Relaxed structures: KTlO

A uniaxial stress strained KTlO along [010]. Positive strain is tensile. The atoms and the rest of the lattice relaxed, so that the only stress is the imposed one.

KTlO (C2/m), relaxed in PBEsol (VASP):
{"group": "C2/m", "cell": {"a": 12.83, "b": 3.605, "c": 6.239, "beta": 107.04}, "sites": [["K", "4i", 0.1292, 0, 0.3456], ["O", "4i", 0.2495, 0, 0.7814], ["Tl", "4i", 0.1366, 0.5, 0.8476]]}

KTlO (C2/m), relaxed in WC (SIESTA):
{"group": "C2/m", "cell": {"a": 12.877, "b": 3.629, "c": 6.279, "beta": 107.56}, "sites": [["K", "4i", 0.1317, 0, 0.3436], ["O", "4i", 0.2486, 0, 0.7764], ["Tl", "4i", 0.1354, 0.5, 0.846]]}

KTlO (C2/m), -1.2% uniaxial strain along [010], relaxed in PBEsol (VASP):
{"group": "C2/m", "cell": {"a": 12.886, "b": 3.561, "c": 6.259, "beta": 107.35}, "sites": [["K", "4i", 0.1291, 0, 0.3447], ["O", "4i", 0.2497, 0, 0.7812], ["Tl", "4i", 0.1365, 0.5, 0.847]]}

KTlO (C2/m), -1.2% uniaxial strain along [010], relaxed in WC (SIESTA):
{"group": "C2/m", "cell": {"a": 12.935, "b": 3.586, "c": 6.298, "beta": 107.85}, "sites": [["K", "4i", 0.1315, 0, 0.343], ["O", "4i", 0.2487, 0, 0.7762], ["Tl", "4i", 0.1353, 0.5, 0.8455]]}

KTlO (C2/m), -2.4% uniaxial strain along [010], relaxed in PBEsol (VASP):
{"group": "C2/m", "cell": {"a": 12.941, "b": 3.518, "c": 6.279, "beta": 107.66}, "sites": [["K", "4i", 0.129, 0, 0.344], ["O", "4i", 0.2497, 0, 0.7809], ["Tl", "4i", 0.1363, 0.5, 0.8464]]}

KTlO (C2/m), -2.4% uniaxial strain along [010], relaxed in WC (SIESTA):
{"group": "C2/m", "cell": {"a": 12.991, "b": 3.542, "c": 6.317, "beta": 108.16}, "sites": [["K", "4i", 0.1314, 0, 0.3423], ["O", "4i", 0.2487, 0, 0.7759], ["Tl", "4i", 0.1351, 0.5, 0.8449]]}

KTlO (C2/m), -3.6% uniaxial strain along [010], relaxed in PBEsol (VASP):
{"group": "C2/m", "cell": {"a": 12.998, "b": 3.475, "c": 6.298, "beta": 107.98}, "sites": [["K", "4i", 0.1289, 0, 0.3432], ["O", "4i", 0.2497, 0, 0.7806], ["Tl", "4i", 0.1361, 0.5, 0.8459]]}

KTlO (C2/m), -3.6% uniaxial strain along [010], relaxed in WC (SIESTA):
{"group": "C2/m", "cell": {"a": 13.048, "b": 3.499, "c": 6.336, "beta": 108.5}, "sites": [["K", "4i", 0.1313, 0, 0.3416], ["O", "4i", 0.2487, 0, 0.7756], ["Tl", "4i", 0.1349, 0.5, 0.8444]]}

KTlO (C2/m), -3.6% uniaxial strain along [010], other dimensions held, relaxed in PBEsol (VASP):
{"group": "C2/m", "cell": {"a": 12.833, "b": 3.475, "c": 6.239, "beta": 107.06}, "sites": [["K", "4i", 0.1278, 0, 0.3465], ["O", "4i", 0.2497, 0.5, 0.2192], ["Tl", "4i", 0.1353, 0.5, 0.8478]]}

KTlO (C2/m), -3.6% uniaxial strain along [010], other dimensions held, relaxed in WC (SIESTA):
{"group": "C2/m", "cell": {"a": 12.877, "b": 3.499, "c": 6.277, "beta": 107.51}, "sites": [["K", "4i", 0.1302, 0, 0.345], ["O", "4i", 0.2494, 0, 0.776], ["Tl", "4i", 0.1341, 0.5, 0.8465]]}
